Relaxed structures from a DFT study of B on Si's site in MoSi2 (P6222)

They can include metastable forms and reference structures, such as a clean host or a free molecule. Learned potentials proposed many of the starting structures, and made any amorphous part.

A periodic cell (BMo24Si47, charge -1), relaxed in r2SCAN:
72
Lattice="0 -7.9397 -6.5772 0 -7.9397 6.5772 -9.1679 0 -6.5772" pbc="T T T"
Si -8.037 -8.593 -10.963
Mo -8.023 -9.926 -8.777
Si -5.711 -8.596 -8.767
Si -8.049 -7.285 -8.779
Mo -5.741 -5.96 -8.782
Si -8.009 -4.631 -8.782
B -9.144 -14.574 -6.573
Si -6.943 -13.251 -6.597
Mo -9.165 -11.92 -6.575
Si -6.868 -10.622 -6.579
Si -4.585 -9.24 -6.575
Mo -6.876 -7.942 -6.573
Mo -2.285 -7.938 -6.58
Si -9.158 -6.639 -6.579
Si -4.571 -6.636 -6.58
Si -6.886 -5.276 -6.579
Mo -9.166 -3.979 -6.575
Mo -4.581 -3.975 -6.575
Si -6.872 -2.672 -6.581
Si -1.076 -7.259 -4.487
Si -5.718 -15.231 -4.391
Mo -8.042 -13.907 -4.43
Si -5.761 -12.568 -4.402
Si -8.013 -11.258 -4.393
Si -3.425 -11.263 -4.384
Mo -5.735 -9.926 -4.389
Mo -1.145 -9.927 -4.397
Si -8.039 -8.575 -4.358
Si -3.441 -8.588 -4.386
Si -5.717 -7.29 -4.382
Mo -8.025 -5.959 -4.379
Mo -3.438 -5.956 -4.394
Si -5.745 -4.628 -4.385
Si -1.158 -4.619 -4.385
Si -8.008 -3.32 -4.393
Si -3.423 -3.323 -4.388
Mo -5.731 -1.988 -4.389
Si -3.461 -15.232 -2.189
Mo -1.131 -13.909 -2.156
Si -3.404 -12.568 -2.177
Si -5.756 -11.264 -2.197
Si -1.167 -11.26 -2.187
Mo -8.028 -9.931 -2.188
Mo -3.44 -9.927 -2.197
Si -5.726 -8.591 -2.192
Si -1.126 -8.578 -2.218
Si -3.462 -7.292 -2.199
Mo -5.735 -5.962 -2.191
Mo -1.149 -5.961 -2.206
Si -8.006 -4.62 -2.193
Si -3.42 -4.629 -2.192
Si -5.757 -3.325 -2.191
Si -1.172 -3.322 -2.188
Mo -3.442 -1.992 -2.196
Si -8.103 -7.261 -2.086
Si -2.241 -13.248 0.014
Si -2.282 -10.621 -0.002
Si -4.597 -9.24 -0.007
Si -0.006 -9.244 -0.002
Mo -6.88 -7.938 0.011
Mo -2.289 -7.941 0.004
Si -4.578 -6.637 -0.001
Si -2.295 -5.275 -0.001
Mo -4.582 -3.976 0.005
Si -2.277 -2.671 -0.001
Si -0.006 -1.213 -0.001
Mo -1.151 -9.925 2.191
Si -3.454 -8.595 2.191
Si -1.13 -7.284 2.198
Mo -3.435 -5.958 2.196
Si -1.156 -4.631 2.206
Si -1.128 -8.594 4.387

A periodic cell (BMo54Si107, charge -1), relaxed in r2SCAN:
162
Lattice="0 0 13.1544 13.7519 0 0 6.876 11.9095 0" pbc="T T T"
Mo 2.286 0.006 0.008
Mo 6.876 0.001 -0.001
Si 4.577 1.307 0.002
Si 9.177 1.307 -0.001
B 13.768 1.293 0.001
Si 11.516 2.638 0.017
Si 6.877 2.669 0.001
Mo 9.17 3.971 0.001
Mo 13.753 3.969 0
Si 6.877 5.273 0.001
Si 11.462 5.261 0.002
Si 16.043 5.261 -0.001
Si 4.584 6.64 0
Si 9.168 6.64 0.001
Si 13.752 6.63 0.001
Mo 6.876 7.936 -0.001
Mo 11.461 7.939 0
Si 9.16 9.247 0.004
Si 13.753 9.241 0.001
Si 16.053 10.614 0.003
Si 6.876 10.7 0.001
Si 12.681 0.682 2.089
Si 3.455 0.651 2.188
Si 8.047 0.65 2.189
Mo 5.731 1.986 2.195
Mo 10.32 1.985 2.19
Mo 14.883 1.975 2.154
Si 3.405 3.314 2.173
Si 8.006 3.32 2.191
Si 12.594 3.324 2.19
Si 5.748 4.62 2.19
Si 10.336 4.619 2.192
Si 14.914 4.615 2.183
Mo 3.438 5.955 2.193
Mo 8.024 5.956 2.197
Mo 12.605 5.957 2.197
Si 5.712 7.293 2.19
Si 10.295 7.289 2.193
Si 14.88 7.29 2.19
Si 8.04 8.593 2.188
Si 12.627 8.591 2.192
Si 17.212 8.593 2.187
Mo 5.733 9.929 2.185
Mo 10.317 9.924 2.196
Mo 14.9 9.927 2.193
Si 8.005 11.262 2.192
Si 12.587 11.261 2.19
Si 17.188 11.267 2.188
Si 1.124 0.657 4.376
Si 5.709 0.65 4.384
Si 10.301 0.653 4.378
Mo 3.431 1.984 4.379
Mo 8.024 1.986 4.385
Mo 12.608 1.984 4.377
Si 5.75 3.321 4.382
Si 10.336 3.318 4.384
Si 14.912 3.311 4.37
Si 3.415 4.615 4.377
Si 8.003 4.62 4.385
Si 12.585 4.619 4.385
Mo 5.729 5.957 4.385
Mo 10.313 5.955 4.389
Mo 14.897 5.953 4.383
Si 8.042 7.292 4.384
Si 12.626 7.29 4.386
Si 17.211 7.291 4.382
Si 5.712 8.597 4.382
Si 10.293 8.591 4.386
Si 14.879 8.591 4.382
Mo 8.022 9.927 4.383
Mo 12.607 9.927 4.387
Mo 17.192 9.927 4.382
Si 10.332 11.262 4.384
Si 14.921 11.263 4.383
Si 19.502 11.279 4.357
Mo 2.292 0.003 6.577
Mo 6.877 0.002 6.576
Mo 11.462 0.003 6.576
Si 4.581 1.302 6.578
Si 9.173 1.302 6.577
Si 13.753 1.302 6.578
Si 2.287 2.668 6.577
Si 6.877 2.669 6.578
Si 11.465 2.668 6.579
Mo 4.584 3.969 6.573
Mo 9.169 3.969 6.579
Mo 13.752 3.967 6.577
Si 6.877 5.272 6.578
Si 11.461 5.268 6.582
Si 16.044 5.268 6.574
Si 4.584 6.642 6.576
Si 9.168 6.641 6.58
Si 13.752 6.638 6.578
Mo 6.877 7.942 6.577
Mo 11.46 7.941 6.579
Mo 16.045 7.941 6.574
Si 9.167 9.245 6.581
Si 13.753 9.241 6.578
Si 18.339 9.245 6.575
Si 6.876 10.617 6.578
Si 11.459 10.611 6.579
Si 16.046 10.611 6.576
Si 3.452 0.653 8.777
Si 8.043 0.651 8.771
Si 12.629 0.657 8.779
Mo 1.146 1.984 8.779
Mo 5.73 1.986 8.771
Mo 10.322 1.984 8.777
Si 3.417 3.318 8.771
Si 8.004 3.321 8.773
Si 12.594 3.31 8.786
Si 5.75 4.62 8.77
Si 10.338 4.615 8.777
Si 14.919 4.619 8.77
Mo 3.439 5.955 8.767
Mo 8.024 5.956 8.771
Mo 12.608 5.953 8.773
Si 5.712 7.292 8.771
Si 10.294 7.291 8.773
Si 14.879 7.291 8.769
Si 8.041 8.598 8.773
Si 12.626 8.591 8.773
Si 17.212 8.591 8.768
Mo 5.731 9.927 8.773
Mo 10.312 9.927 8.774
Mo 14.898 9.927 8.769
Si 8.003 11.278 8.797
Si 12.585 11.262 8.772
Si 17.174 11.262 8.771
Si 5.706 0.651 10.966
Si 10.299 0.651 10.967
Mo 3.433 1.985 10.966
Mo 8.022 1.986 10.961
Mo 12.621 1.975 11.001
Si 5.747 3.32 10.964
Si 10.348 3.314 10.981
Si 14.911 3.325 10.964
Si 3.417 4.619 10.963
Si 8.005 4.62 10.965
Si 12.591 4.615 10.972
Mo 5.729 5.956 10.96
Mo 10.315 5.955 10.963
Mo 14.9 5.958 10.959
Si 8.041 7.294 10.965
Si 12.626 7.29 10.965
Si 17.21 7.29 10.961
Si 5.713 8.593 10.967
Si 10.292 8.593 10.968
Si 14.878 8.591 10.962
Mo 8.02 9.929 10.972
Mo 12.605 9.927 10.963
Mo 17.188 9.923 10.959
Si 10.317 11.268 10.967
Si 14.919 11.261 10.965
Si 19.5 11.263 10.964
Si 1.071 0.683 11.066
Mo 11.465 0.004 13.146
Si 2.234 2.637 13.138
Mo 4.583 3.971 13.152
Mo 16.044 7.939 13.152
Si 18.345 9.247 13.151
Si 11.453 10.614 13.153

A periodic cell (BMo24Si47, charge -1), relaxed in HSE06:
72
Lattice="0 -7.9397 -6.5772 0 -7.9397 6.5772 -9.1679 0 -6.5772" pbc="T T T"
Si -8.037 -8.593 -10.963
Mo -8.023 -9.926 -8.777
Si -5.711 -8.596 -8.767
Si -8.049 -7.285 -8.779
Mo -5.741 -5.96 -8.782
Si -8.009 -4.631 -8.782
B -9.144 -14.574 -6.573
Si -6.943 -13.251 -6.597
Mo -9.165 -11.92 -6.575
Si -6.868 -10.622 -6.579
Si -4.585 -9.24 -6.575
Mo -6.876 -7.942 -6.573
Mo -2.285 -7.938 -6.58
Si -9.158 -6.639 -6.579
Si -4.571 -6.636 -6.58
Si -6.886 -5.276 -6.579
Mo -9.166 -3.979 -6.575
Mo -4.581 -3.975 -6.575
Si -6.872 -2.672 -6.581
Si -1.076 -7.259 -4.487
Si -5.718 -15.231 -4.391
Mo -8.042 -13.907 -4.43
Si -5.761 -12.568 -4.402
Si -8.013 -11.258 -4.393
Si -3.425 -11.263 -4.384
Mo -5.735 -9.926 -4.389
Mo -1.145 -9.927 -4.397
Si -8.039 -8.575 -4.358
Si -3.441 -8.588 -4.386
Si -5.717 -7.29 -4.382
Mo -8.025 -5.959 -4.379
Mo -3.438 -5.956 -4.394
Si -5.745 -4.628 -4.385
Si -1.158 -4.619 -4.385
Si -8.008 -3.32 -4.393
Si -3.423 -3.323 -4.388
Mo -5.731 -1.988 -4.389
Si -3.461 -15.232 -2.189
Mo -1.131 -13.909 -2.156
Si -3.404 -12.568 -2.177
Si -5.756 -11.264 -2.197
Si -1.167 -11.26 -2.187
Mo -8.028 -9.931 -2.188
Mo -3.44 -9.927 -2.197
Si -5.726 -8.591 -2.192
Si -1.126 -8.578 -2.218
Si -3.462 -7.292 -2.199
Mo -5.735 -5.962 -2.191
Mo -1.149 -5.961 -2.206
Si -8.006 -4.62 -2.193
Si -3.42 -4.629 -2.192
Si -5.757 -3.325 -2.191
Si -1.172 -3.322 -2.188
Mo -3.442 -1.992 -2.196
Si -8.103 -7.261 -2.086
Si -2.241 -13.248 0.014
Si -2.282 -10.621 -0.002
Si -4.597 -9.24 -0.007
Si -0.006 -9.244 -0.002
Mo -6.88 -7.938 0.011
Mo -2.289 -7.941 0.004
Si -4.578 -6.637 -0.001
Si -2.295 -5.275 -0.001
Mo -4.582 -3.976 0.005
Si -2.277 -2.671 -0.001
Si -0.006 -1.213 -0.001
Mo -1.151 -9.925 2.191
Si -3.454 -8.595 2.191
Si -1.13 -7.284 2.198
Mo -3.435 -5.958 2.196
Si -1.156 -4.631 2.206
Si -1.128 -8.594 4.387

A periodic cell (BMo24Si47, net moment 1 μB), relaxed in HSE06:
72
Lattice="0 -7.9397 -6.5772 0 -7.9397 6.5772 -9.1679 0 -6.5772" pbc="T T T"
Si -8.035 -8.595 -10.962
Mo -8.025 -9.927 -8.772
Si -5.709 -8.593 -8.766
Si -8.051 -7.286 -8.781
Mo -5.74 -5.958 -8.781
Si -8.006 -4.633 -8.785
B -9.139 -14.582 -6.574
Si -6.946 -13.25 -6.597
Mo -9.165 -11.922 -6.578
Si -6.868 -10.622 -6.578
Si -4.587 -9.24 -6.574
Mo -6.876 -7.94 -6.575
Mo -2.285 -7.938 -6.584
Si -9.158 -6.64 -6.578
Si -4.569 -6.635 -6.58
Si -6.889 -5.275 -6.578
Mo -9.166 -3.98 -6.576
Mo -4.583 -3.974 -6.577
Si -6.873 -2.672 -6.58
Si -1.078 -7.258 -4.489
Si -5.722 -15.233 -4.389
Mo -8.043 -13.91 -4.434
Si -5.759 -12.568 -4.402
Si -8.013 -11.257 -4.394
Si -3.426 -11.263 -4.384
Mo -5.733 -9.926 -4.384
Mo -1.144 -9.926 -4.399
Si -8.037 -8.577 -4.357
Si -3.436 -8.585 -4.386
Si -5.721 -7.292 -4.381
Mo -8.026 -5.961 -4.377
Mo -3.439 -5.956 -4.391
Si -5.743 -4.628 -4.386
Si -1.157 -4.62 -4.385
Si -8.011 -3.318 -4.392
Si -3.425 -3.324 -4.39
Mo -5.73 -1.989 -4.384
Si -3.464 -15.233 -2.189
Mo -1.129 -13.91 -2.151
Si -3.4 -12.566 -2.175
Si -5.759 -11.268 -2.196
Si -1.17 -11.257 -2.19
Mo -8.03 -9.929 -2.186
Mo -3.438 -9.93 -2.197
Si -5.723 -8.587 -2.19
Si -1.124 -8.577 -2.221
Si -3.465 -7.293 -2.198
Mo -5.737 -5.958 -2.19
Mo -1.146 -5.963 -2.207
Si -8.004 -4.621 -2.196
Si -3.415 -4.626 -2.191
Si -5.76 -3.328 -2.189
Si -1.173 -3.32 -2.19
Mo -3.44 -1.992 -2.195
Si -8.106 -7.262 -2.089
Si -2.242 -13.248 0.014
Si -2.279 -10.622 -0.002
Si -4.6 -9.24 -0.006
Si -0.008 -9.241 -0.001
Mo -6.883 -7.935 0.008
Mo -2.29 -7.942 0
Si -4.575 -6.636 0
Si -2.295 -5.276 -0.001
Mo -4.581 -3.976 0.004
Si -2.274 -2.672 0
Si -0.008 -1.209 -0.001
Mo -1.149 -9.924 2.189
Si -3.45 -8.593 2.192
Si -1.132 -7.282 2.2
Mo -3.435 -5.957 2.2
Si -1.156 -4.632 2.208
Si -1.126 -8.593 4.384

A periodic cell (BMo24Si47, charge -1), relaxed in DD-RSH-CAM:
72
Lattice="0 -7.9397 -6.5772 0 -7.9397 6.5772 -9.1679 0 -6.5772" pbc="T T T"
Si -8.037 -8.593 -10.963
Mo -8.023 -9.926 -8.777
Si -5.711 -8.596 -8.767
Si -8.049 -7.285 -8.779
Mo -5.741 -5.96 -8.782
Si -8.009 -4.631 -8.782
B -9.144 -14.574 -6.573
Si -6.943 -13.251 -6.597
Mo -9.165 -11.92 -6.575
Si -6.868 -10.622 -6.579
Si -4.585 -9.24 -6.575
Mo -6.876 -7.942 -6.573
Mo -2.285 -7.938 -6.58
Si -9.158 -6.639 -6.579
Si -4.571 -6.636 -6.58
Si -6.886 -5.276 -6.579
Mo -9.166 -3.979 -6.575
Mo -4.581 -3.975 -6.575
Si -6.872 -2.672 -6.581
Si -1.076 -7.259 -4.487
Si -5.718 -15.231 -4.391
Mo -8.042 -13.907 -4.43
Si -5.761 -12.568 -4.402
Si -8.013 -11.258 -4.393
Si -3.425 -11.263 -4.384
Mo -5.735 -9.926 -4.389
Mo -1.145 -9.927 -4.397
Si -8.039 -8.575 -4.358
Si -3.441 -8.588 -4.386
Si -5.717 -7.29 -4.382
Mo -8.025 -5.959 -4.379
Mo -3.438 -5.956 -4.394
Si -5.745 -4.628 -4.385
Si -1.158 -4.619 -4.385
Si -8.008 -3.32 -4.393
Si -3.423 -3.323 -4.388
Mo -5.731 -1.988 -4.389
Si -3.461 -15.232 -2.189
Mo -1.131 -13.909 -2.156
Si -3.404 -12.568 -2.177
Si -5.756 -11.264 -2.197
Si -1.167 -11.26 -2.187
Mo -8.028 -9.931 -2.188
Mo -3.44 -9.927 -2.197
Si -5.726 -8.591 -2.192
Si -1.126 -8.578 -2.218
Si -3.462 -7.292 -2.199
Mo -5.735 -5.962 -2.191
Mo -1.149 -5.961 -2.206
Si -8.006 -4.62 -2.193
Si -3.42 -4.629 -2.192
Si -5.757 -3.325 -2.191
Si -1.172 -3.322 -2.188
Mo -3.442 -1.992 -2.196
Si -8.103 -7.261 -2.086
Si -2.241 -13.248 0.014
Si -2.282 -10.621 -0.002
Si -4.597 -9.24 -0.007
Si -0.006 -9.244 -0.002
Mo -6.88 -7.938 0.011
Mo -2.289 -7.941 0.004
Si -4.578 -6.637 -0.001
Si -2.295 -5.275 -0.001
Mo -4.582 -3.976 0.005
Si -2.277 -2.671 -0.001
Si -0.006 -1.213 -0.001
Mo -1.151 -9.925 2.191
Si -3.454 -8.595 2.191
Si -1.13 -7.284 2.198
Mo -3.435 -5.958 2.196
Si -1.156 -4.631 2.206
Si -1.128 -8.594 4.387

A periodic cell (BMo24Si47, net moment 1 μB), relaxed in DD-RSH-CAM:
72
Lattice="0 -7.9397 -6.5772 0 -7.9397 6.5772 -9.1679 0 -6.5772" pbc="T T T"
Si -8.032 -8.597 -10.962
Mo -8.025 -9.928 -8.77
Si -5.71 -8.595 -8.767
Si -8.05 -7.284 -8.781
Mo -5.741 -5.958 -8.78
Si -8.007 -4.635 -8.785
B -9.137 -14.586 -6.574
Si -6.948 -13.252 -6.597
Mo -9.166 -11.918 -6.579
Si -6.867 -10.62 -6.579
Si -4.588 -9.242 -6.574
Mo -6.877 -7.94 -6.576
Mo -2.289 -7.937 -6.585
Si -9.158 -6.638 -6.578
Si -4.57 -6.634 -6.58
Si -6.89 -5.277 -6.579
Mo -4.584 -3.974 -6.577
Si -6.873 -2.671 -6.58
Si -1.081 -7.256 -4.488
Si -5.725 -15.231 -4.389
Mo -8.042 -13.91 -4.432
Si -5.756 -12.571 -4.402
Si -8.015 -11.254 -4.393
Si -3.428 -11.261 -4.384
Mo -5.733 -9.928 -4.385
Mo -1.142 -9.927 -4.4
Si -8.034 -8.58 -4.357
Si -3.433 -8.588 -4.385
Si -5.723 -7.291 -4.381
Mo -8.026 -5.961 -4.378
Mo -3.438 -5.957 -4.393
Si -5.741 -4.631 -4.385
Si -1.154 -4.623 -4.385
Si -8.013 -3.315 -4.392
Si -3.428 -3.322 -4.389
Mo -5.73 -1.99 -4.385
Si -3.464 -15.231 -2.189
Mo -1.13 -13.908 -2.152
Si -3.402 -12.567 -2.176
Si -5.758 -11.266 -2.196
Si -1.169 -11.253 -2.19
Mo -8.03 -9.93 -2.184
Mo -3.437 -9.929 -2.195
Si -5.724 -8.59 -2.191
Si -1.126 -8.578 -2.221
Si -3.464 -7.291 -2.199
Mo -5.735 -5.958 -2.187
Mo -1.145 -5.961 -2.204
Si -8.005 -4.625 -2.196
Si -3.416 -4.627 -2.191
Si -5.759 -3.326 -2.189
Si -1.171 -3.317 -2.19
Mo -3.439 -1.992 -2.194
Si -8.104 -7.261 -2.089
Si -2.243 -13.249 0.012
Si -2.28 -10.62 -0.002
Si -4.6 -9.241 -0.006
Si -0.009 -9.24 -0.002
Mo -6.881 -7.937 0.007
Mo -2.292 -7.94 0
Si -4.576 -6.635 0
Si -2.295 -5.276 -0.002
Mo -4.582 -3.976 0.004
Mo 0.001 -3.981 0
Si -2.274 -2.67 -0.001
Si -0.008 -1.208 -0.001
Mo -1.148 -9.925 2.187
Si -3.447 -8.595 2.193
Si -1.134 -7.28 2.199
Mo -3.433 -5.958 2.199
Si -1.152 -4.635 2.207
Si -1.128 -8.595 4.383
